LiAg3Ge2O6 (P21)

LiAg3Ge2O6 was modelled from Ag2GeO3 (P212121) by replacing 25% of the Ag by Li in an ordered pattern.

HSE06: hybrid DFT, gave the structure
r2SCAN: meta-GGA DFT, relaxed for itself
SevenNet-0: machine-learned potential, relaxed for itself

Computing times, on virtual CPUs of a shared Intel Xeon server
Method | k-points | One run
HSE06 | 4×3×2 | 4.8 min on 2 CPUs
r2SCAN | 5×3×2 | 3 min on 1 CPU
r2SCAN+D3(BJ) | 5×3×2 | 98 s on 1 CPU
SevenNet-0 | n/a | under 1 s on 1 CPU
One run is the wall time to compute the 24-atom cell from scratch, at fixed geometry with those k-points, plus any analysis of its bands, orbitals and charges, which differs between methods. Semilocal runs correct the energies, forces and stresses of HSE06 for a coarse k-mesh, and a single run's time leaves them out.

The HSE06 k-mesh is coarse, which can put its gap about 0.05 eV off.

Monoclinic, P21 (No. 4), with a = 4.702 Å, b = 10.348 Å, c = 6.751 Å, β = 91.1°
O 2a (0.113, 0.5482, 0.094), 2a (0.559, 0.4817, 0.420), 2a (0.097, 0.7798, 0.373), 2a (0.549, 0.2119, 0.153), 2a (0.026, 0.5508, 0.664), 2a (0.478, 0.9381, 0.164)
Ge 2a (0.250, 0.9329, 0.374), 2a (0.728, 0.0655, 0.132)
Ag 2a (0.212, 0.2337, 0.898), 2a (0.255, 0.2738, 0.402), 2a (0.817, 0.3890, 0.143)
Li 2a (0.238, 0.5947, 0.366)

Li has 4 O at 1.94 to 2.31 Å; Ag has 4 O at 2.19 to 2.69 Å; Ge has 4 O at 1.72 to 1.80 Å.

At 0 K, HSE06 finds no imaginary vibration at the zone centre.

Band gap (eV): HSE06 gives 1.84, r2SCAN gives 0.76
Formation energy (eV/atom): HSE06 gives −1.143, r2SCAN gives −1.236, SevenNet-0 gives −1.145
Volume per atom (Å³): HSE06 gives 13.68, r2SCAN gives 13.41, SevenNet-0 gives 14.14
Bulk modulus (GPa): SevenNet-0 gives 66
Harmonic-mean electron mass (m_e): r2SCAN gives 0.399
Shear modulus (GPa): SevenNet-0 gives 18

In HSE06 the gap is indirect. PBEsol in a DFT program disagrees on the band gap, giving 0.26 eV.